Relaxed structures: In2GaAl2Sb5

In In2GaAl2Sb5, every Sb atom was replaced by P or As. Each began in the structure of In2GaAl2Sb5, and the atoms and the lattice relaxed within its symmetry.

In2GaAl2As5 (Imm2), held on the lattice of In2GaAl2Sb5, relaxed in PBEsol (VASP):
{"group": "Imm2", "cell": {"a": 4.453, "b": 22.219, "c": 6.298}, "sites": [["Al", "4d", 0, 0.2016, 0.0034], ["As", "2b", 0, 0.5, 0.2629], ["As", "4d", 0, 0.1008, 0.2285], ["As", "4d", 0, 0.2945, 0.2649], ["Ga", "2a", 0, 0, 0.998], ["In", "4d", 0, 0.3977, 0.9978]]}
